Computed properties of TiTaWN3 (Amm2)

This crystal was derived from TiVWN3 (Amm2; itself made from WN by substitution) by replacing V by Ta.

We optimised the atoms and lattice with plane-wave PBE in VASP, keeping the symmetry. For comparison we relaxed it with the machine-learned potential PET-OMat-S.

Computing times, on virtual CPUs of a shared server
Method | k-points | One run
PBE (VASP) | 12×13×12 | not given
SCAN (GPAW) | 12×13×12 | 19 min on 8 CPUs
PET-OMat-S | n/a | under 1 s on 1 CPU
One run is the wall time to compute the 6-atom cell from scratch, at fixed geometry with those k-points, plus any analysis of its bands, orbitals and charges, which differs between methods.

The density of states is a broadened average over interpolated bands, and can be 20% or more from the value at the Fermi level itself. The orbitals' densities at the program's own Fermi level add up to more than the PBE density of states. Two such values in three are over 10% too low, and some by half.

The crystal is orthorhombic (Amm2). Its primitive cell in POSCAR format:
TiTaWN3
1.0
0 -2.9151 0
2.8367 0 0
0 1.4576 7.5067
N Ti Ta W
3 1 1 1
Direct
0.1138 0 0.2275
0.7755 0 0.551
0.4436 0 0.8872
0.3314 0.5 0.6628
0.9993 0.5 0.9985
0.6698 0.5 0.3396

Method | Formation energy (eV/atom) | Volume per atom (Å³) | Bulk modulus (GPa) | Density of states at E_F (states/eV per atom)
PBE | −1.030 | 10.35 | n/a | 0.14
PET-OMat-S | −1.079 | 10.37 | 317 | n/a

It has no band gap in PBE, and the states at the Fermi level are mainly Ti d and Ta d.

At 0 K, PET-OMat-S finds no imaginary vibration in a supercell of 24 atoms.